Relaxed structures: VWRu

The outermost plane of Ru on both faces of a (100) film of VWRu was replaced by Fe, Ni or Os. The film has 15 atoms in its cell. They relaxed, at the in-plane lattice that an earlier step gave it.

A (100) film of VWRu, about 8 Å thick, relaxed in PBEsol (GPAW):
15
Lattice="3.0288 0 0 0 9.1984 0 0 0 19.0627" pbc="T T F"
W 0 3.686 6.567
V 0 7.072 6.623
Ru 0 0.985 6.703
Ru 1.514 8.292 7.846
W 1.514 5.356 7.934
V 1.514 2.231 8.058
Ru 0 0.856 9.531
W 0 3.852 9.531
V 0 6.938 9.531
V 1.514 2.231 11.004
W 1.514 5.356 11.128
Ru 1.514 8.292 11.217
Ru 0 0.985 12.36
V 0 7.072 12.439
W 0 3.686 12.495

A (100) film of VWRu, about 8 Å thick, with Fe for the outermost Ru, spin-polarized, relaxed in PBEsol (GPAW):
15
Lattice="3.0288 0 0 0 9.1984 0 0 0 18.9177" pbc="T T F"
W 0 3.666 6.511
Fe 0 0.939 6.629
V 0 7.109 6.59
V 1.514 2.23 7.942
W 1.514 5.365 7.867
Ru 1.514 8.332 7.866
Ru 0 0.863 9.459
W 0 3.828 9.459
V 0 6.916 9.459
V 1.514 2.23 10.976
W 1.514 5.365 11.051
Ru 1.514 8.332 11.052
Fe 0 0.939 12.289
V 0 7.109 12.328
W 0 3.666 12.406

A (100) film of VWRu, about 8 Å thick, with Ni for the outermost Ru, relaxed in PBEsol (GPAW):
15
Lattice="3.0288 0 0 0 9.1984 0 0 0 18.9177" pbc="T T F"
W 0 3.673 6.522
V 0 7.165 6.596
Ni 0 0.845 6.757
V 1.514 2.256 7.928
W 1.514 5.363 7.854
Ru 1.514 8.303 7.907
Ru 0 0.915 9.459
W 0 3.848 9.459
V 0 6.915 9.459
V 1.514 2.256 10.99
Ru 1.514 8.303 11.011
W 1.514 5.363 11.064
Ni 0 0.845 12.16
V 0 7.165 12.322
W 0 3.673 12.396

A (100) film of VWRu, about 8 Å thick, with Os for the outermost Ru, relaxed in PBEsol (GPAW):
15
Lattice="3.0288 0 0 0 9.1984 0 0 0 18.9177" pbc="T T F"
W 0 3.66 6.483
V 0 7.079 6.532
Os 0 0.967 6.637
Ru 1.514 8.294 7.768
W 1.514 5.364 7.853
V 1.514 2.252 7.993
Ru 0 0.86 9.459
W 0 3.87 9.459
V 0 6.927 9.459
V 1.514 2.252 10.925
W 1.514 5.364 11.065
Ru 1.514 8.294 11.149
Os 0 0.967 12.281
W 0 3.66 12.435
V 0 7.079 12.386
